Relaxed structures: Na2Te

Hydrostatic pressure was applied to Na2Te. The atoms and the lattice relaxed at each pressure.

Na2Te (Fm-3m), relaxed in r2SCAN+D3(BJ) (VASP):
{"group": "Fm-3m", "cell": {"a": 7.204}, "sites": [["Na", "8c", 0.25, 0.25, 0.25], ["Te", "4a", 0, 0, 0]]}

Na2Te (Fm-3m), relaxed in AM05 (SIESTA):
{"group": "Fm-3m", "cell": {"a": 7.301}, "sites": [["Na", "8c", 0.25, 0.25, 0.25], ["Te", "4a", 0, 0, 0]]}

Na2Te (Fm-3m), at 2 GPa, relaxed in PBEsol (Quantum ESPRESSO):
{"group": "Fm-3m", "cell": {"a": 7.057}, "sites": [["Na", "8c", 0.25, 0.25, 0.25], ["Te", "4a", 0, 0, 0]]}

Na2Te (Fm-3m), at 2 GPa, relaxed in PBE (VASP):
{"group": "Fm-3m", "cell": {"a": 7.114}, "sites": [["Na", "8c", 0.25, 0.25, 0.25], ["Te", "4a", 0, 0, 0]]}

Na2Te (Fm-3m), at 2 GPa, relaxed in AM05 (SIESTA):
{"group": "Fm-3m", "cell": {"a": 7.095}, "sites": [["Na", "8c", 0.25, 0.25, 0.25], ["Te", "4a", 0, 0, 0]]}

Na2Te (Fm-3m), at 4 GPa, relaxed in PBEsol (Quantum ESPRESSO):
{"group": "Fm-3m", "cell": {"a": 6.912}, "sites": [["Na", "8c", 0.25, 0.25, 0.25], ["Te", "4a", 0, 0, 0]]}

Na2Te (Fm-3m), at 4 GPa, relaxed in PBE (VASP):
{"group": "Fm-3m", "cell": {"a": 6.964}, "sites": [["Na", "8c", 0.25, 0.25, 0.25], ["Te", "4a", 0, 0, 0]]}

Na2Te (Fm-3m), at 4 GPa, relaxed in AM05 (SIESTA):
{"group": "Fm-3m", "cell": {"a": 6.948}, "sites": [["Na", "8c", 0.25, 0.25, 0.25], ["Te", "4a", 0, 0, 0]]}

Na2Te (Fm-3m), at 6 GPa, relaxed in PBE (VASP):
{"group": "Fm-3m", "cell": {"a": 6.847}, "sites": [["Na", "8c", 0.25, 0.25, 0.25], ["Te", "4a", 0, 0, 0]]}

Na2Te (Fm-3m), at 6 GPa, relaxed in AM05 (SIESTA):
{"group": "Fm-3m", "cell": {"a": 6.828}, "sites": [["Na", "8c", 0.25, 0.25, 0.25], ["Te", "4a", 0, 0, 0]]}
